Crystal record: HfNb3O8 (Immm)

The starting structure is that of NbO2 (P4_2/mnm), with 1/4 of the Nb replaced by Hf in one ordered arrangement.

We optimised the atoms and lattice with plane-wave PBE in Quantum ESPRESSO, keeping the symmetry. For comparison we relaxed it with the machine-learned potential MACE-MPA-0.

Computing times, on virtual CPUs of a shared server
Method | k-points | One run
PBE (Quantum ESPRESSO) | 7×7×7 | 5.2 min on 8 CPUs
MACE-MPA-0 | n/a | under 1 s on 1 CPU
One run is the wall time to compute the 12-atom cell from scratch, at fixed geometry with those k-points, plus any analysis of its bands, orbitals and charges, which differs between methods.

A machine-learned potential finds that this structure, once disturbed, distorts and gains at least 6 meV per atom. The density of states is a broadened average over interpolated bands, and can be 20% or more from the value at the Fermi level itself.

The crystal is orthorhombic (Immm). Its primitive cell in extended XYZ format, in Å:
12
Lattice="-3.4322 3.0605 3.4815 -3.4322 -3.0605 -3.4815 3.4322 -3.0605 3.4815" pbc="T T T"
O 0 0 4.941
O -2.039 1.573 3.482
O 0 0 2.022
O -1.393 -1.488 0
O -3.432 0 1.378
O -2.039 -1.573 3.482
O 0 -3.06 2.103
O -1.393 -4.633 0
Nb -3.432 -1.589 0
Nb 0 0 0
Nb 0 -1.472 3.482
Hf 0 -3.06 0

Formation energy (eV/atom): PBE gives −2.692, MACE-MPA-0 gives −2.834
Volume per atom (Å³): PBE gives 12.19, MACE-MPA-0 gives 12.41
Bulk modulus (GPa): MACE-MPA-0 gives 224
Density of states within 0.4 eV of E_F (states/eV per atom): PBE gives 0.56

It has no band gap in PBE, and the states at the Fermi level are mainly Nb d.

At 0 K, MACE-MPA-0 finds no imaginary vibration at the zone centre.